Relaxed structures: ZnO

Films of ZnO with (10-10) faces were cut to different thicknesses. Each has the bulk's composition, and bare surfaces. The in-plane lattice was held at the bulk's, and all atoms relaxed.

The (10-10) surface of ZnO (P63mc), 14.0 Å film, relaxed in PBEsol:
20
Lattice="3.23 0 0 0 5.2144 0 0 0 25.1213" pbc="T T F"
O 1.615 3.221 6.499
Zn 1.615 5.025 6.865
Zn 0 2.617 7.317
O 0 0.651 7.455
O 0 3.258 9.272
Zn 0 0.004 9.372
Zn 1.615 2.644 10.193
O 1.615 0.663 10.252
Zn 1.615 0.024 12.125
O 1.615 3.265 12.076
O 0 0.658 13.045
Zn 0 2.631 12.996
Zn 0 0.037 14.929
O 0 3.27 14.869
Zn 1.615 2.611 15.75
O 1.615 0.65 15.85
O 1.615 3.258 17.666
Zn 1.615 0.01 17.804
Zn 0 2.418 18.257
O 0 0.614 18.622
